CuCd5O6 (P31m)

This crystal was built from MgZn5O6 (P31m; itself made from ZnO by substitution) by replacing Zn by Cd, then replacing Mg by Cu.

PBEsol: plane-wave DFT (Quantum ESPRESSO), gave the structure
PBE+U: local-orbital DFT (GPAW; U = 5.0 eV on Cu 3d), at the PBEsol geometry
MACE-MPA-0: machine-learned potential, relaxed for itself

Computing times, on virtual CPUs of a shared server
Method | k-points | One run
PBEsol (Quantum ESPRESSO) | 6×6×6 | 2.7 min on 16 CPUs
revTPSS (VASP) | 6×6×6 | not given
MACE-MPA-0 | n/a | under 1 s on 1 CPU
One run is the wall time to compute the 12-atom cell from scratch, at fixed geometry with those k-points, plus any analysis of its bands, orbitals and charges, which differs between methods.

The density of states is a broadened average over interpolated bands, and can be 20% or more from the value at the Fermi level itself. The orbitals' densities at the program's own Fermi level add up to more than the PBEsol density of states. Two such values in three are over 10% too low, and some by half. PBEsol often misses the gap of magnetic compounds like this one. The spins were started parallel, and another order may lie lower.

The crystal is trigonal (P31m). Its primitive cell in fractional coordinates:
a, b, c = 6.145, 6.145, 5.579 Å; α, β, γ = 90°, 90°, 120°
O 0.3052 0.3052 0.895
O 0.3333 0.6667 0.3881
O 0.6948 0 0.895
O 0.6667 0.3333 0.3881
O 0 0.6948 0.895
O 0 0 0.3417
Cu 0 0 0.9956
Cd 0.3236 0.3236 0.4989
Cd 0.3333 0.6667 0.9933
Cd 0.6764 0 0.4989
Cd 0.6667 0.3333 0.9933
Cd 0 0.6764 0.4989

Property | PBEsol | PBE+U | MACE-MPA-0
Formation energy (eV/atom) | −0.865 | n/a | −1.015
Spin moment per atom (μB) | 0.08 | 0.08 | n/a
Volume per atom (Å³) | 15.20 | n/a | 16.09
Bulk modulus (GPa) | n/a | n/a | 95
Density of states within 0.4 eV of E_F (states/eV per atom) | 0.32 | 0.03 | n/a

It has no band gap in PBEsol, and the states at the Fermi level are mainly Cu d and O p.

At 0 K, MACE-MPA-0 finds no imaginary vibration at the zone centre.